Crystal record: K2HfZrO6 (Cm)

This crystal was built from KHfO3 (C2/m) by replacing 50% of the Hf by Zr in an ordered pattern.

The geometry is from HSE06 (our DFT code, 420 eV cutoff) under symmetry constraints. Single-point runs followed with r2SCAN+rVV10 (VASP). Values from r2SCAN (our DFT code) and the machine-learned potential MACE-MPA-0+D3(BJ) follow a separate relaxation.

Computing times, on virtual CPUs of a shared AMD EPYC server
Method | k-points | One run
HSE06 (our DFT code) | 7×7×4 | 1.8 min on 4 CPUs
r2SCAN (our DFT code) | 7×7×4 | 1.7 min on 1 CPU
r2SCAN+rVV10 (VASP) | 7×7×4 | not given
TASK (VASP) | 7×7×4 | not given
RS-DDH (our DFT code) | 4×4×2 | 62 s on 1 CPU
MACE-MPA-0+D3(BJ) | n/a | under 1 s on 1 CPU
One run is the wall time to compute the 10-atom cell from scratch, at fixed geometry with those k-points, plus any analysis of its bands, orbitals and charges, which differs between methods. One run of RS-DDH (our DFT code) leaves out the run for its permittivity.

The crystal is monoclinic, Cm (No. 8), with a = 11.106 Å, b = 4.123 Å, c = 7.217 Å, β = 119.7°. Its sites are O 2a (0.1595, 0, 0.940), 2a (0.8364, 0, 0.058), 2a (0.4015, 0, 0.805), 2a (0.5987, 0, 0.195), 2a (0.4393, 0, 0.400), 2a (0.5642, 0, 0.602); K 2a (0.1337, 0, 0.458), 2a (0.8672, 0, 0.541); Zr 2a (0.3847, 0, 0.068); Hf 2a (0.6149, 0, 0.932). K has 7 O at 2.59 to 2.88 Å; Hf has 6 O at 2.00 to 2.16 Å; Zr has 6 O at 2.00 to 2.19 Å.

At 0 K, PBEsol in our DFT code finds no imaginary vibration at the zone centre.

Property | HSE06 | r2SCAN | MACE-MPA-0+D3(BJ) | r2SCAN+rVV10
Band gap (eV) | 5.13 | 4.00 | n/a | 3.95
Formation energy (eV/atom) | −2.588 | −2.746 | −2.730 | n/a
Volume per atom (Å³) | 14.36 | 14.33 | 14.58 | n/a
Bulk modulus (GPa) | 110 | 110 | 99 | n/a
Harmonic-mean electron mass (m_e) | n/a | 1.194 | n/a | n/a
Shear modulus (GPa) | 47 | 47 | 43 | n/a
Debye temperature from elasticity (K) | 415 | 416 | 397 | n/a

In HSE06 the gap is indirect. TASK in the program GPAW has no result, as it didn't converge within the allowed steps.